Relaxed structures: SnGeS2Se2

In SnGeS2Se2, a fraction x of the Ge atoms was replaced by Si. Every composition used one cell of 12 atoms with 2 of these sites, and the atoms and the lattice relaxed.

SnGeS2Se2 (P1), relaxed in HSE06+D3 (VASP):
12
Lattice="3.0894 -1.8054 -6.1832 -3.1778 1.8049 -6.178 6.2683 3.6122 -0.0049" pbc="T T T"
Se -0.001 0 -10.867
Se 2.98 1.807 -10.885
S 4.229 -0.001 -7.601
S 0.881 1.805 -7.64
S 7.149 1.806 -7.645
S 4.229 3.61 -7.601
Sn 2.045 0 -6.252
Sn 2.046 3.611 -6.252
Ge -1.086 1.806 -6.207
Ge 5.182 1.807 -6.212
Se 3.177 1.806 -4.689
Se 6.159 3.613 -4.707

SnGeS2Se2 (P1), relaxed in rev-vdW-DF2 (VASP):
12
Lattice="3.1246 -1.8309 -5.9394 -3.2194 1.8301 -5.9372 6.3447 3.662 -0.0017" pbc="T T T"
Se -0.011 -0.001 -10.351
Se 3.013 1.83 -10.357
S 4.278 0 -7.398
S 0.89 1.831 -7.429
S 7.235 1.831 -7.431
S 4.278 3.661 -7.398
Sn 2.069 0 -6.012
Ge -1.102 1.83 -5.962
Ge 5.243 1.831 -5.964
Sn 2.069 3.661 -6.011
Se 3.209 1.831 -4.414
Se 6.233 3.662 -4.42

SnGeS2Se2 (P1), relaxed in r2SCAN+D3(BJ) (VASP):
12
Lattice="3.1022 -1.8133 -6.0278 -3.1872 1.8133 -6.021 6.2899 3.6275 -0.0068" pbc="T T T"
Se 2.998 1.814 -10.559
Se -0.002 0 -10.546
S 4.244 0 -7.461
S 0.887 1.814 -7.495
S 7.177 1.814 -7.501
S 4.245 3.627 -7.461
Sn 2.055 0 -6.099
Ge 5.202 1.814 -6.053
Sn 2.055 3.627 -6.099
Ge -1.088 1.814 -6.046
Se 3.186 1.814 -4.525
Se 6.186 3.628 -4.538

Sn2SiGeS4Se4 (P1), relaxed in rev-vdW-DF2 (VASP):
12
Lattice="3.0882 -1.8137 -5.964 -3.2007 1.8143 -5.9724 6.2887 3.6277 0.0081" pbc="T T T"
Se -0.024 0 -10.416
Se 2.936 1.886 -10.437
S 0.859 1.814 -7.463
S 4.26 0.086 -7.395
S 7.093 1.813 -7.419
S 4.266 3.544 -7.39
Sn 2.042 0.007 -6.035
Ge -1.081 1.814 -5.971
Si 5.178 1.813 -6.022
Sn 2.04 3.622 -6.035
Se 3.233 1.816 -4.462
Se 6.143 3.556 -4.462

Sn2SiGeS4Se4 (P1), relaxed in r2SCAN+D3(BJ) (VASP):
12
Lattice="3.0692 -1.7996 -6.0299 -3.1737 1.7973 -6.0338 6.2431 3.5971 0.0052" pbc="T T T"
Se -0.015 -0.003 -10.567
Se 2.928 1.856 -10.591
S 0.859 1.797 -7.503
S 7.052 1.798 -7.466
S 4.229 0.073 -7.437
S 4.234 3.523 -7.433
Sn 2.029 0.004 -6.099
Si 5.145 1.797 -6.081
Sn 2.028 3.591 -6.099
Ge -1.073 1.798 -6.038
Se 6.105 3.535 -4.553
Se 3.206 1.798 -4.549

SnSiS2Se2 (P1), relaxed in HSE06+D3 (VASP):
12
Lattice="3.0344 -1.7697 -6.1665 -3.1507 1.7704 -6.1781 6.1858 3.5415 0.0112" pbc="T T T"
Se 0.034 0.001 -10.879
Se 2.864 1.772 -10.902
S 0.784 1.77 -7.603
S 6.969 1.771 -7.592
S 4.212 0 -7.533
S 4.212 3.541 -7.533
Sn 1.999 0.001 -6.23
Si -1.08 1.771 -6.215
Si 5.106 1.771 -6.203
Sn 1.999 3.541 -6.23
Se 3.185 1.771 -4.701
Se 6.015 3.542 -4.724

SnSiS2Se2 (P1), relaxed in rev-vdW-DF2 (VASP):
12
Lattice="3.0712 -1.7924 -5.9747 -3.1827 1.7922 -5.9827 6.2547 3.5857 0.0082" pbc="T T T"
Se 0.046 0 -10.464
Se 2.901 1.793 -10.478
S 4.265 0 -7.378
S 0.787 1.793 -7.438
S 7.042 1.793 -7.429
S 4.265 3.585 -7.378
Sn 2.025 0 -6.037
Si -1.088 1.792 -6.023
Si 5.167 1.793 -6.015
Sn 2.025 3.585 -6.036
Se 3.229 1.793 -4.481
Se 6.084 3.586 -4.496

SnSiS2Se2 (P1), relaxed in r2SCAN+D3(BJ) (VASP):
12
Lattice="3.0506 -1.7796 -6.0291 -3.1585 1.7794 -6.0357 6.2096 3.56 0.0068" pbc="T T T"
Se 0.04 0 -10.592
Se 2.889 1.78 -10.61
S 0.792 1.78 -7.471
S 7.001 1.78 -7.465
S 4.23 0 -7.411
S 4.23 3.56 -7.411
Sn 2.012 0 -6.093
Si -1.079 1.78 -6.072
Si 5.13 1.78 -6.065
Sn 2.012 3.56 -6.092
Se 3.198 1.78 -4.556
Se 6.047 3.56 -4.575
